Relaxed structures: ScTc2

Films of ScTc2 with (10-10) faces were cut to different thicknesses. Each has the bulk's composition, and bare surfaces. The in-plane lattice was held at the bulk's, and all atoms relaxed.

ScTc2 (P63/mmc), relaxed in r2SCAN:
{"group": "P6_3/mmc", "cell": {"a": 5.217, "c": 8.541}, "sites": [["Sc", "4f", "1/3", "2/3", 0.0627], ["Tc", "2a", 0, 0, 0], ["Tc", "6h", 0.1724, 0.3447, 0.75]]}

ScTc2 (P63/mmc), relaxed in PBEsol:
{"group": "P6_3/mmc", "cell": {"a": 5.184, "c": 8.474}, "sites": [["Sc", "4f", "1/3", "2/3", 0.0629], ["Tc", "2a", 0, 0, 0], ["Tc", "6h", 0.1721, 0.3442, 0.75]]}

The (10-10) surface of ScTc2 (P63/mmc), 4.5 Å film, relaxed in r2SCAN:
12
Lattice="5.2171 0 0 0 8.5409 0 0 0 16.0908" pbc="T T F"
Sc 0 0.515 6.575
Sc 0 3.755 6.575
Tc 2.609 2.135 6.764
Tc 1.109 6.406 7.322
Tc 4.109 6.406 7.322
Tc 2.609 0 8.045
Tc 2.609 4.27 8.045
Tc 1.109 2.135 8.769
Tc 4.109 2.135 8.769
Tc 2.609 6.406 9.327
Sc 0 4.786 9.516
Sc 0 8.025 9.516

The (10-10) surface of ScTc2 (P63/mmc), 4.5 Å film, relaxed in PBEsol:
12
Lattice="5.1842 0 0 0 8.4735 0 0 0 16.0908" pbc="T T F"
Sc 0 0.515 6.594
Sc 0 3.722 6.594
Tc 2.592 2.118 6.745
Tc 1.115 6.355 7.315
Tc 4.07 6.355 7.315
Tc 2.592 0 8.045
Tc 2.592 4.237 8.045
Tc 1.115 2.118 8.776
Tc 4.07 2.118 8.776
Tc 2.592 6.355 9.346
Sc 0 4.752 9.497
Sc 0 7.958 9.497

The (10-10) surface of ScTc2 (P63/mmc), 9.0 Å film, relaxed in r2SCAN:
24
Lattice="5.2171 0 0 0 8.5409 0 0 0 20.5804" pbc="T T F"
Sc 0 0.462 6.59
Sc 0 3.808 6.59
Tc 2.609 2.135 6.758
Tc 1.202 6.406 7.296
Tc 4.015 6.406 7.296
Tc 2.609 4.355 7.908
Tc 2.609 8.456 7.908
Tc 1.223 2.135 8.781
Tc 3.994 2.135 8.781
Sc 0 4.84 9.566
Tc 2.609 6.406 9.627
Sc 0 7.971 9.566
Sc 2.609 0.569 11.014
Tc 0 2.135 10.953
Sc 2.609 3.701 11.014
Tc 1.386 6.406 11.799
Tc 3.831 6.406 11.799
Tc 0 0.085 12.672
Tc 0 4.185 12.672
Tc 1.407 2.135 13.285
Tc 3.81 2.135 13.285
Tc 0 6.406 13.822
Sc 2.609 4.733 13.99
Sc 2.609 8.078 13.99

The (10-10) surface of ScTc2 (P63/mmc), 9.0 Å film, relaxed in PBEsol:
24
Lattice="5.1842 0 0 0 8.4735 0 0 0 20.5804" pbc="T T F"
Sc 0 0.464 6.623
Sc 0 3.773 6.623
Tc 2.592 2.118 6.765
Tc 1.195 6.355 7.32
Tc 3.99 6.355 7.32
Tc 2.592 4.309 7.929
Tc 2.592 8.401 7.929
Tc 1.217 2.118 8.796
Tc 3.967 2.118 8.796
Sc 0 4.8 9.573
Tc 2.592 6.355 9.616
Sc 0 7.911 9.573
Sc 2.592 0.563 11.007
Tc 0 2.118 10.964
Sc 2.592 3.674 11.007
Tc 1.375 6.355 11.785
Tc 3.809 6.355 11.785
Tc 0 0.073 12.652
Tc 0 4.164 12.652
Tc 1.397 2.118 13.261
Tc 3.787 2.118 13.261
Tc 0 6.355 13.815
Sc 2.592 4.7 13.958
Sc 2.592 8.01 13.958

The (10-10) surface of ScTc2 (P63/mmc), 13.5 Å film, relaxed in r2SCAN:
36
Lattice="5.2171 0 0 0 8.5409 0 0 0 25.0701" pbc="T T F"
Sc 0 0.474 6.583
Sc 0 3.796 6.583
Tc 2.609 2.135 6.74
Tc 1.186 6.406 7.27
Tc 4.031 6.406 7.27
Tc 2.609 4.355 7.92
Tc 2.609 8.457 7.92
Tc 1.224 2.135 8.783
Tc 3.993 2.135 8.783
Sc 0 4.828 9.532
Sc 0 7.984 9.532
Tc 2.609 6.406 9.619
Sc 2.609 0.54 11.006
Tc 0 2.135 10.978
Sc 2.609 3.73 11.006
Tc 1.347 6.406 11.776
Tc 3.87 6.406 11.776
Tc 0 0 12.535
Tc 0 4.27 12.535
Tc 1.347 2.135 13.295
Tc 3.87 2.135 13.295
Sc 2.609 4.811 14.064
Tc 0 6.406 14.092
Sc 2.609 8 14.064
Sc 0 0.557 15.538
Tc 2.609 2.135 15.451
Sc 0 3.713 15.538
Tc 1.224 6.406 16.288
Tc 3.993 6.406 16.288
Tc 2.609 0.084 17.15
Tc 2.609 4.186 17.15
Tc 1.186 2.135 17.8
Tc 4.031 2.135 17.8
Tc 2.609 6.406 18.33
Sc 0 4.744 18.487
Sc 0 8.067 18.487

The (10-10) surface of ScTc2 (P63/mmc), 13.5 Å film, relaxed in PBEsol:
36
Lattice="5.1842 0 0 0 8.4735 0 0 0 25.0701" pbc="T T F"
Sc 0 0.477 6.629
Sc 0 3.76 6.629
Tc 2.592 2.118 6.756
Tc 1.18 6.355 7.312
Tc 4.004 6.355 7.312
Tc 2.592 4.307 7.952
Tc 2.592 8.404 7.952
Tc 1.221 2.118 8.812
Tc 3.963 2.118 8.812
Sc 0 4.787 9.554
Tc 2.592 6.355 9.626
Sc 0 7.923 9.554
Sc 2.592 0.535 11.016
Tc 0 2.118 10.996
Sc 2.592 3.702 11.016
Tc 1.339 6.355 11.779
Tc 3.845 6.355 11.779
Tc 0 0 12.535
Tc 0 4.237 12.535
Tc 1.339 2.118 13.291
Tc 3.845 2.118 13.291
Sc 2.592 4.772 14.054
Tc 0 6.355 14.074
Sc 2.592 7.939 14.054
Tc 2.592 2.118 15.444
Sc 0 0.551 15.516
Sc 0 3.686 15.516
Tc 1.221 6.355 16.258
Tc 3.963 6.355 16.258
Tc 2.592 0.07 17.118
Tc 2.592 4.167 17.118
Tc 1.18 2.118 17.758
Tc 4.004 2.118 17.758
Tc 2.592 6.355 18.314
Sc 0 4.714 18.441
Sc 0 7.997 18.441
